Relaxed structures: Ga3AlSiO8

In Ga3AlSiO8, one O atom in 16 (site 6 of 8) was replaced by N or P. All runs used one cell of 26 atoms, in which the atoms and the lattice relaxed.

Ga3AlSiO8 (Cm), relaxed in HSE06:
{"group": "Cm", "cell": {"a": 12.148, "b": 2.912, "c": 9.24, "beta": 126.11}, "sites": [["Al", "2a", 0.2452, 0, 0.6426], ["Ga", "2a", 0.0421, 0.5, 0.7225], ["Ga", "2a", 0.2559, 0.5, 0.3579], ["Ga", "2a", 0.4634, 0, 0.2793], ["O", "2a", 0.0556, 0.5, 0.9311], ["O", "2a", 0.1194, 0, 0.6998], ["O", "2a", 0.1481, 0.5, 0.4699], ["O", "2a", 0.1494, 0, 0.207], ["O", "2a", 0.3444, 0.5, 0.7877], ["O", "2a", 0.3536, 0, 0.5419], ["O", "2a", 0.385, 0.5, 0.2994], ["O", "2a", 0.4411, 0, 0.0648], ["Si", "2a", 0.4968, 0.5, 0.9963]]}

N substituting for O (site 6 of 8) in Ga3AlSiO8 (Cm), 1 in 16, spin-polarized, relaxed in HSE06:
26
Lattice="0.0019 -5.816 -0.0018 -6.1382 -1.452 0.0113 -0.6561 -1.4561 -7.4794" pbc="T T T"
Si -6.774 -5.819 -7.45
Si -6.775 -2.905 -7.445
O -1.713 -5.818 -6.968
O -1.711 -2.909 -6.979
O -6.057 -5.811 -5.908
O -6.071 -2.913 -5.875
Ga -2.686 -5.815 -5.409
Ga -2.675 -2.912 -5.413
O -3.749 -7.277 -5.259
O -3.756 -4.358 -5.249
Al -5.617 -7.273 -4.814
Al -5.62 -4.36 -4.805
O -1.386 -5.792 -4.036
O -1.384 -2.931 -4.035
N -5.246 -5.824 -3.558
O -5.392 -2.905 -3.519
Ga -1.17 -1.454 -2.68
Ga -1.304 -4.358 -2.632
O -3.05 -1.469 -2.181
O -3.109 -4.346 -2.136
Ga -4.183 -2.887 -2.104
Ga -4.149 -5.836 -2.038
O -0.695 -5.799 -1.565
O -0.67 -2.923 -1.568
O -5.069 -5.83 -0.452
O -5.085 -2.889 -0.497

N substituting for O (site 6 of 8) in Ga3AlSiO8 (Cm), 1 in 16, spin-polarized, relaxed in PBEsol:
26
Lattice="-0.002 -5.8402 0 -6.111 -1.4622 -0.0086 -0.679 -1.4603 -7.5082" pbc="T T T"
Si -6.76 -5.848 -7.496
Si -6.761 -2.918 -7.49
O -1.742 -5.843 -7.006
O -1.74 -2.918 -7.018
O -6.062 -5.837 -5.935
O -6.065 -2.927 -5.91
Ga -2.701 -5.841 -5.433
Ga -2.689 -2.922 -5.435
O -3.772 -7.304 -5.281
O -3.77 -4.378 -5.281
Al -5.633 -7.303 -4.831
Al -5.625 -4.382 -4.827
O -1.403 -5.834 -4.06
O -1.396 -2.929 -4.059
N -5.294 -5.845 -3.566
O -5.381 -2.92 -3.547
Ga -1.249 -4.381 -2.671
Ga -1.176 -1.461 -2.689
O -3.077 -4.369 -2.172
O -3.044 -1.471 -2.195
Ga -4.149 -5.851 -2.091
Ga -4.16 -2.909 -2.132
O -0.692 -5.829 -1.568
O -0.672 -2.932 -1.573
O -5.031 -5.852 -0.465
O -5.042 -2.912 -0.503

N substituting for O (site 6 of 8) in Ga3AlSiO8 (Cm), 1 in 16, spin-polarized, relaxed in r2SCAN:
26
Lattice="0.0007 -5.8216 -0.001 -6.1206 -1.4546 0.0107 -0.6555 -1.4566 -7.4871" pbc="T T T"
Si -6.754 -5.826 -7.458
Si -6.754 -2.908 -7.453
O -1.721 -5.823 -6.983
O -1.72 -2.911 -6.994
O -6.049 -5.817 -5.908
O -6.061 -2.916 -5.878
Ga -2.684 -5.82 -5.418
Ga -2.673 -2.914 -5.422
O -3.75 -7.283 -5.263
O -3.754 -4.362 -5.257
Al -5.609 -7.28 -4.811
Al -5.609 -4.365 -4.804
O -1.387 -5.802 -4.044
O -1.384 -2.931 -4.042
N -5.245 -5.828 -3.553
O -5.376 -2.909 -3.521
Ga -1.167 -1.456 -2.684
Ga -1.283 -4.364 -2.645
O -3.036 -1.469 -2.18
O -3.089 -4.351 -2.139
Ga -4.165 -2.892 -2.104
Ga -4.138 -5.839 -2.046
O -0.688 -5.807 -1.568
O -0.663 -2.925 -1.572
O -5.058 -2.894 -0.49
O -5.043 -5.836 -0.446

P substituting for O (site 6 of 8) in Ga3AlSiO8 (Cm), 1 in 16, spin-polarized, relaxed in HSE06:
26
Lattice="0.0958 -6.1958 0.262 -6.1984 -1.4435 0.1252 -0.5828 -1.1942 -7.5479" pbc="T T T"
Si -0.866 -4.056 -7.299
O -1.641 -2.634 -6.909
O -1.665 -5.318 -6.571
O -5.833 -5.49 -5.978
O -6.1 -2.598 -5.835
Al -5.241 -7.157 -5.724
O -3.491 -7.255 -5.487
Ga -2.68 -2.608 -5.351
Ga -2.633 -5.632 -5.048
O -3.75 -4.088 -5
Al -5.67 -4.026 -4.73
O -1.304 -2.746 -4.152
O -1.843 -6.114 -3.473
P -5.406 -6.369 -3.314
O -5.456 -3.107 -3.16
Ga -1.157 -1.543 -2.632
Ga -1.194 -4.752 -2.208
O -2.993 -1.693 -1.984
Ga -4.104 -3.155 -1.906
Ga -3.859 -6.3 -1.653
O -3.051 -4.625 -1.633
O -0.688 -3.106 -1.34
O -0.746 -6.221 -1.089
O -5.131 -2.954 -0.393
O -4.882 -6.456 0.003
Si -6 -1.641 0.065

P substituting for O (site 6 of 8) in Ga3AlSiO8 (Cm), 1 in 16, spin-polarized, relaxed in PBEsol:
26
Lattice="0.0957 -6.1043 0.2113 -6.2342 -1.4242 0.0714 -0.6378 -1.2402 -7.5748" pbc="T T T"
Si -0.862 -4.067 -7.387
O -1.714 -2.672 -6.944
O -1.659 -5.398 -6.693
O -5.922 -5.472 -6.038
O -6.19 -2.642 -5.889
Al -5.302 -7.127 -5.793
O -3.54 -7.222 -5.593
Ga -2.706 -2.639 -5.358
Ga -2.656 -5.623 -5.156
O -3.797 -4.112 -5.079
Al -5.729 -4.065 -4.784
O -1.348 -2.8 -4.119
O -1.85 -6.062 -3.568
P -5.431 -6.325 -3.403
O -5.502 -3.021 -3.267
Ga -1.196 -1.51 -2.641
Ga -1.221 -4.644 -2.335
Ga -4.169 -3.099 -1.969
O -3.025 -1.663 -1.965
Ga -3.915 -6.196 -1.733
O -3.076 -4.541 -1.71
O -0.702 -3.044 -1.404
O -0.787 -6.106 -1.165
O -5.217 -2.918 -0.449
O -4.94 -6.307 -0.077
Si -6.109 -1.57 0.033

P substituting for O (site 6 of 8) in Ga3AlSiO8 (Cm), 1 in 16, spin-polarized, relaxed in r2SCAN:
26
Lattice="0.0968 -6.184 0.2533 -6.1936 -1.44 0.1146 -0.5926 -1.2024 -7.543" pbc="T T T"
Si -0.868 -4.058 -7.307
O -1.66 -2.644 -6.911
O -1.669 -5.333 -6.594
O -5.844 -5.49 -5.976
O -6.113 -2.604 -5.834
Al -5.241 -7.154 -5.723
O -3.488 -7.253 -5.509
Ga -2.684 -2.616 -5.345
Ga -2.63 -5.634 -5.066
O -3.756 -4.096 -5.007
Al -5.673 -4.033 -4.733
O -1.314 -2.763 -4.137
O -1.842 -6.113 -3.488
P -5.389 -6.367 -3.325
O -5.454 -3.095 -3.172
Ga -1.162 -1.539 -2.63
Ga -1.192 -4.733 -2.238
O -2.989 -1.688 -1.968
Ga -4.105 -3.147 -1.913
Ga -3.858 -6.284 -1.66
O -3.044 -4.611 -1.637
O -0.685 -3.096 -1.356
O -0.75 -6.201 -1.104
O -5.134 -2.947 -0.4
O -4.88 -6.432 -0.008
Si -6.009 -1.627 0.058
